K2CdSiTe4 (I-42m)

The starting structure is a calculated one, made by putting other elements into a structure from the Materials Project or the Crystallography Open Database and relaxing it with the learned potential PET-OMat.

Method
Our DFT code relaxed the cell in r2SCAN, with our DFT code's soft PAW datasets, plane waves to 500 eV, Gaussian smearing of 0.02 eV. That geometry also served for the hybrid HSE06 (our DFT code). A copy was also relaxed with PBEsol (our DFT code) and the machine-learned potential PET-MAD-S 1.6.

Computing times, on virtual CPUs of a shared AMD EPYC server
Method | k-points | One run
r2SCAN (our DFT code) | 5×5×5 | 75 s on 1 CPU
PBEsol (our DFT code) | 5×5×5 | 56 s on 1 CPU
r2SCAN+D4 (our DFT code) | 5×5×5 | 46 s on 1 CPU
HLE17 (VASP) | 5×5×5 | not given
DD-r2SCANH (VASP) | 3×3×3 | not given
HSE06 (our DFT code) | 3×3×3 | 88 s on 1 CPU
PET-MAD-S 1.6 | n/a | under 1 s on 1 CPU
One run is the wall time to compute the 8-atom cell from scratch, at fixed geometry with those k-points, plus any analysis of its bands, orbitals and charges, which differs between methods. One run of DD-r2SCANH (VASP) leaves out the run for its permittivity.

Spin-orbit coupling is left out of the properties listed below, though the crystal holds Te.

Structure
Tetragonal, I-42m (No. 121), with a = 8.632 Å, c = 7.234 Å
Si 2b (0, 0, 1/2)
K 4c (0, 1/2, 0)
Cd 2a (0, 0, 0)
Te 8i (0.335, 0.335, 0.216)

Cd has 4 Te at 2.87 Å; Si has 4 Te at 2.55 Å.

Properties
Property | Method and value
Band gap (eV) | r2SCAN gives 1.43, HSE06 gives 1.83, PBEsol gives 0.94
Formation energy (eV/atom) | r2SCAN gives −0.756, PBEsol gives −0.586, PET-MAD-S 1.6 gives −0.784
Volume per atom (Å³) | r2SCAN gives 33.69, PBEsol gives 31.90, PET-MAD-S 1.6 gives 33.26
Mean static permittivity | r2SCAN gives 9.6
Bulk modulus (GPa) | PBEsol gives 20, PET-MAD-S 1.6 gives 20
Harmonic-mean electron mass (m_e) | r2SCAN gives 0.369, PBEsol gives 0.327
Long-wavelength refractive index | r2SCAN gives 2.45

In r2SCAN the gap is nearly direct; the valence edge is mainly Te p; the conduction edge is mainly Te p and Si s.

Stability
At 0 K, r2SCAN finds no imaginary vibration at the zone centre.